Pd4NiCu3 (P4/mmm)

The starting structure is a calculated one from the Alexandria database (agm005987538).

Structure relaxed by PBEsol in the program VASP. Also run on that structure: the hybrid HSE06 (our DFT code).

Computing times, on virtual CPUs of a shared AMD EPYC server
Method | k-points | One run
PBEsol (VASP) | 10×10×7 | not given
mBEEF (VASP) | 10×10×7 | not given
r2SCAN (our DFT code) | 10×10×7 | 81 s on 1 CPU
HSE06 (our DFT code) | 10×10×7 | 63 s on 16 CPUs
PBEsol+DMFT (w2dynamics) | 10×10×8 | not given
One run is the wall time to compute the 8-atom cell from scratch, at fixed geometry with those k-points, plus any analysis of its bands, orbitals and charges, which differs between methods. DMFT's k-points and times are for primitive cells, which can have fewer atoms, and one run covers its bands and all the iterations of its loop.

The anisotropy is the energy with the spins across an axis, as a mean over such directions, less that with them along it. Here that axis is the crystal's main axis of symmetry. It is the spin-orbit part alone, with no dipolar or shape energy, for a perfectly ordered crystal at 0 K, from the magnetic force theorem on a finer k-mesh than the one listed (in the first method, 16×16×11). In tests on 17 metals, PBEsol gave the measured sign for 16, but came within a factor of two for only 10. HSE06 tends to make a metal's bands too wide and its moments too large, so a GGA is often nearer to measurement. Bulk Pd4NiCu3 was computed with parallel spins. At its relaxed geometry under PBEsol, the lower of two antiparallel starts ends about 25 meV per magnetic atom higher, and no other order was tried. The k-mesh alone can make changes of about 3% in the density of states, so its trend here is hardly resolved.

Property | PBEsol | HSE06
Formation energy (eV/atom) | −0.058 | n/a
Spin moment per atom (μB) | 0.18 | 0.21
Volume per atom (Å³) | 12.92 | n/a
Magnetocrystalline anisotropy (positive for an easy axis), in meV/atom | −0.021 | n/a

It has no band gap in PBEsol, and the states at the Fermi level are mainly Pd d and Ni d. It has none in HSE06 either. The force field EAM has no result, as it relaxes the crystal to another structure. Dynamical mean-field theory (PBEsol+DMFT in w2dynamics; U = 8.5 eV and J = 0.93 eV on Ni d; U = 5.1 eV and J = 0.7 eV on Pd d) describes the paramagnet at 600 K. Such results depend on U and J. The paramagnet is a metal whose carriers scatter off the localised d electrons of Ni, so no mass enhancement is given. It has unscreened d moments of up to 0.9 μB.

At 0 K, PBEsol in our DFT code finds no imaginary vibration at the zone centre, though the machine-learned potential SevenNet-0 finds it unstable, with imaginary vibration at the zone centre (down to 40i cm⁻¹).

The crystal is tetragonal (P4/mmm). Its primitive cell in POSCAR format:
Pd4NiCu3
1.0
4.1278 0 0
0 4.1278 0
0 0 6.0638
Ni Cu Pd
1 3 4
Direct
0 0 0
0 0 0.5
0.5 0.5 0
0.5 0.5 0.5
0 0.5 0.2481
0 0.5 0.7519
0.5 0 0.2481
0.5 0 0.7519